Relaxed structures: Ti2PtNiGe2

One point defect at a time was put into Ti2PtNiGe2: Ni vacancy; Ge-on-Ni antisite. The perfect cell has 24 atoms. Its lattice was held, and the atoms relaxed.

A neutral Ni vacancy in Ti2PtNiGe2 (P-4m2), 24-atom cell, relaxed in r2SCAN:
{"group": "I-4m2", "cell": {"a": 8.143, "c": 11.721}, "sites": [["Ge", "8i", 0, 0.2522, 0.8807], ["Ge", "8i", 0, 0.2538, 0.3819], ["Ni", "2b", 0, 0, 0.5], ["Ni", "4f", 0, 0.5, 0.5001], ["Pt", "8h", 0.248, 0.252, 0.25], ["Ti", "8i", 0, 0.2341, 0.1097], ["Ti", "8i", 0, 0.2477, 0.6175]]}

A neutral Ni vacancy in Ti2PtNiGe2 (P-4m2), 24-atom cell, relaxed in PBEsol:
{"group": "I-4m2", "cell": {"a": 8.1, "c": 11.678}, "sites": [["Ge", "8i", 0, 0.2516, 0.3808], ["Ge", "8i", 0, 0.2539, 0.8823], ["Ni", "2a", 0, 0, 0], ["Ni", "4f", 0, 0.5, 0.0003], ["Pt", "8h", 0.2479, 0.2521, 0.75], ["Ti", "8i", 0, 0.2339, 0.6095], ["Ti", "8i", 0, 0.2478, 0.1175]]}

A neutral Ni vacancy in Ti2PtNiGe2 (P-4m2), 24-atom cell, relaxed in r2SCAN+rVV10:
{"group": "I-4m2", "cell": {"a": 8.119, "c": 11.693}, "sites": [["Ge", "8i", 0, 0.2521, 0.8806], ["Ge", "8i", 0, 0.254, 0.3819], ["Ni", "2b", 0, 0, 0.5], ["Ni", "4f", 0, 0.5, 0.5001], ["Pt", "8h", 0.2479, 0.2521, 0.25], ["Ti", "8i", 0, 0.2338, 0.1095], ["Ti", "8i", 0, 0.2476, 0.6175]]}

A neutral Ge-on-Ni antisite in Ti2PtNiGe2 (P-4m2), 24-atom cell, spin-polarized, relaxed in r2SCAN:
{"group": "I-4m2", "cell": {"a": 8.143, "c": 11.721}, "sites": [["Ge", "2b", 0, 0, 0.5], ["Ge", "8i", 0, 0.2478, 0.8824], ["Ge", "8i", 0, 0.2643, 0.3774], ["Ni", "2a", 0, 0, 0], ["Ni", "4f", 0, 0.5, 0.0007], ["Pt", "8h", 0.2495, 0.2505, 0.25], ["Ti", "8i", 0, 0.247, 0.1161], ["Ti", "8i", 0, 0.2632, 0.6215]]}

A neutral Ge-on-Ni antisite in Ti2PtNiGe2 (P-4m2), 24-atom cell, spin-polarized, relaxed in PBEsol (doubtful):
{"group": "I-4m2", "cell": {"a": 8.1, "c": 11.678}, "sites": [["Ge", "2b", 0, 0, 0.5], ["Ge", "8i", 0, 0.2477, 0.883], ["Ge", "8i", 0, 0.266, 0.3777], ["Ni", "2a", 0, 0, 0], ["Ni", "4f", 0, 0.5, 0.5005], ["Pt", "8h", 0.25, 0.25, 0.25], ["Ti", "8i", 0, 0.2464, 0.116], ["Ti", "8i", 0, 0.2641, 0.6213]]}

A neutral Ge-on-Ni antisite in Ti2PtNiGe2 (P-4m2), 24-atom cell, spin-polarized, relaxed in r2SCAN+rVV10:
{"group": "I-4m2", "cell": {"a": 8.119, "c": 11.693}, "sites": [["Ge", "2b", 0, 0, 0.5], ["Ge", "8i", 0, 0.2478, 0.8824], ["Ge", "8i", 0, 0.264, 0.3774], ["Ni", "2a", 0, 0, 0], ["Ni", "4f", 0, 0.5, 0.0006], ["Pt", "8h", 0.2496, 0.2504, 0.25], ["Ti", "8i", 0, 0.247, 0.116], ["Ti", "8i", 0, 0.2632, 0.6214]]}
